Relaxed structures: Au3Sb2

One point defect at a time was put into Au3Sb2: Sb vacancy; Sb-on-Au antisite (4-fold site); Sb interstitial. The perfect cell has 30 atoms. Its lattice was held, and the atoms relaxed.

Au3Sb2 (P21/c), relaxed in PBEsol:
{"group": "P2_1/c", "cell": {"a": 4.212, "b": 8.398, "c": 6.871, "beta": 90.0}, "sites": [["Au", "2a", 0, 0, 0], ["Au", "4e", 0.4992, 0.195, 0.934], ["Sb", "4e", 0.0009, 0.624, 0.1436]]}

A neutral Sb vacancy in Au3Sb2 (P21/c), 30-atom cell, relaxed in PBEsol:
29
Lattice="6.8712 0 4.2125 0 8.3982 0 -6.8712 0 8.4249" pbc="T T T"
Au 0.466 1.764 1.781
Au -0.171 6.742 2.011
Au 3.263 2.59 2.076
Au 2.842 5.555 2.057
Sb 4.542 1.15 4.024
Au 0.155 0.134 4.094
Sb 1.132 3.114 4.089
Sb 6.218 5.11 4.148
Au -3.277 4.137 4.176
Sb -0.829 5.343 4.184
Sb 2.599 7.321 4.152
Au 3.656 4.225 4.375
Sb -2.356 1.181 4.513
Au 0.615 1.615 6.338
Au -0.181 6.912 6.341
Au 4.441 2.481 6.36
Au 3.013 5.959 6.417
Au -3.777 5.591 6.468
Au -3.123 2.806 6.651
Sb -1.314 5.176 8.041
Sb 1.01 3.249 8.405
Sb -4.39 7.27 8.442
Au -5.164 3.747 8.481
Au 0.051 0.142 8.643
Sb -2.497 1.089 8.594
Sb 2.495 7.365 8.647
Au -0.977 6.608 10.352
Au 0.851 1.931 10.707
Au 0.03 8.315 12.36

A neutral Sb-on-Au antisite (4-fold site) in Au3Sb2 (P21/c), 30-atom cell, relaxed in PBEsol:
30
Lattice="6.8712 0 4.2125 0 8.3982 0 -6.8712 0 8.4249" pbc="T T T"
Sb -0.028 1.631 2.082
Au 2.881 2.414 2.096
Au -0.306 6.67 2.061
Au 2.695 5.948 2.167
Sb 4.31 1.053 3.932
Au -3.287 4.07 4.143
Au 3.566 4.284 4.147
Sb 5.979 5.372 4.066
Sb -0.931 5.292 4.226
Sb -2.581 1.098 4.339
Sb 1.124 3.241 4.349
Au -0.17 8.316 4.254
Sb 2.355 7.396 4.368
Au 4.1 2.495 6.182
Au 0.456 1.557 6.281
Au -3.598 5.769 6.263
Au 2.948 5.756 6.358
Au -0.602 6.766 6.428
Au -2.982 2.66 6.464
Sb 1.093 3.081 8.334
Sb -5.739 3.307 8.345
Sb -4.417 7.338 8.315
Sb 2.373 7.316 8.444
Au -0.095 0.074 8.482
Sb -0.808 5.205 8.531
Sb -2.555 1.125 8.581
Au -3.284 4.344 8.593
Au 0.637 1.667 10.542
Au 0.396 6.578 10.463
Au -0.092 8.349 12.512

A neutral Sb interstitial in Au3Sb2 (P21/c), 30-atom cell, relaxed in PBEsol (doubtful: the cell, or its vacuum, may be too small for this result):
31
Lattice="6.8712 0 4.2125 0 8.3982 0 -6.8712 0 8.4249" pbc="T T T"
Sb 0.055 3.513 0.095
Au 0.421 6.98 2.032
Au 0.74 1.509 2.164
Sb 3.368 2.524 2.335
Au 3.194 6.289 2.392
Sb -1.128 5.255 3.55
Sb 5.499 6.454 4.124
Sb -2.652 1.439 4.342
Sb 0.827 3.222 4.353
Au 3.391 4.361 4.431
Sb 1.589 7.736 4.426
Sb 4.271 0.768 4.572
Au -1.722 7.41 5.251
Au -0.026 1.152 5.954
Au 4.992 2.869 6.245
Au 1.695 5.665 6.193
Au -3.869 5.702 6.331
Au -1.056 4.906 6.444
Au -3.169 3.003 6.53
Au -0.431 7.439 7.737
Sb 0.719 3.081 7.759
Au 3.196 4.2 8.087
Sb -2.146 1.143 8.223
Sb 2.384 7.251 8.389
Sb -4.519 7.51 8.393
Au -4.226 4.373 8.742
Sb -1.498 5.243 9.218
Au 1.669 1.215 9.781
Au -0.672 2.731 10.177
Au 0.345 6.978 10.432
Au 0.195 0.815 12.14
